Monoclinic LiAgLuBiTe4 from first principles

LiAgLuBiTe4 was derived from Li2YBiTe4 (P2/m) by replacing Y by Lu, then replacing 50% of the Li by Ag in an ordered pattern.

Method
r2SCAN: meta-GGA DFT (our DFT code), gave the structure
HSE06: hybrid DFT (our DFT code), at the r2SCAN geometry
PBEsol: plane-wave DFT (our DFT code), relaxed for itself
CAM-B3LYP+SOC: hybrid DFT (our DFT code), at the r2SCAN geometry

Computing times, on virtual CPUs of a shared AMD EPYC server
Method | k-points | One run
r2SCAN (our DFT code) | 4×6×4 | 69 s on 1 CPU
r2SCAN (VASP) | 4×6×4 | not given
PBEsol (our DFT code) | 4×6×4 | 37 s on 1 CPU
MS2 (GPAW) | 4×6×4 | not given
HSE06 (our DFT code) | 2×4×2 | 68 s on 1 CPU
CAM-B3LYP+SOC (our DFT code) | 2×4×2 | 6.2 min on 4 CPUs
One run is the wall time to compute the 8-atom cell from scratch, at fixed geometry with those k-points, plus any analysis of its bands, orbitals and charges, which differs between methods.

CAM-B3LYP is a long-range-corrected hybrid that was made for molecules, and leaves out a solid's screening. CAM-B3LYP typically makes a semiconductor's gap 2.5 eV too wide.

Structure
The crystal is monoclinic (P2/m). Its primitive cell in fractional coordinates:
a, b, c = 7.514, 4.348, 7.579 Å; α, β, γ = 90°, 109.99°, 90°
Ag 0 0 0
Li 0 0.5 0.5
Lu 0.5 0.5 0
Te 0.2495 0 0.7555
Te 0.7505 0 0.2445
Te 0.241 0.5 0.2368
Te 0.759 0.5 0.7632
Bi 0.5 0 0.5

Li has 6 Te at 3.08 to 3.12 Å; Lu has 6 Te at 3.05 to 3.06 Å; Ag has 6 Te at 3.00 to 3.05 Å.

Properties
Property | Method and value
Band gap (eV) | r2SCAN gives 0.00, HSE06 gives 0.24, PBEsol gives 0.00, CAM-B3LYP+SOC gives 2.09
Formation energy (eV/atom) | r2SCAN gives −0.803, PBEsol gives −0.663
Volume per atom (Å³) | r2SCAN gives 29.08, PBEsol gives 27.69
Bulk modulus (GPa) | PBEsol gives 48
Shear modulus (GPa) | PBEsol gives 21
Debye temperature from elasticity (K) | PBEsol gives 183

It has no band gap in r2SCAN. The hybrid CAM-B3LYP in the program VASP has no result, as it ends with partly filled bands, in which exact exchange at long range can trap a run.

Stability
At 0 K, PBEsol finds a vibration that is very soft or unstable. Its r2SCAN energy of mixing from Li2LuBiTe4 and Ag2LuBiTe4 in the P2/m structure is −12 meV/atom.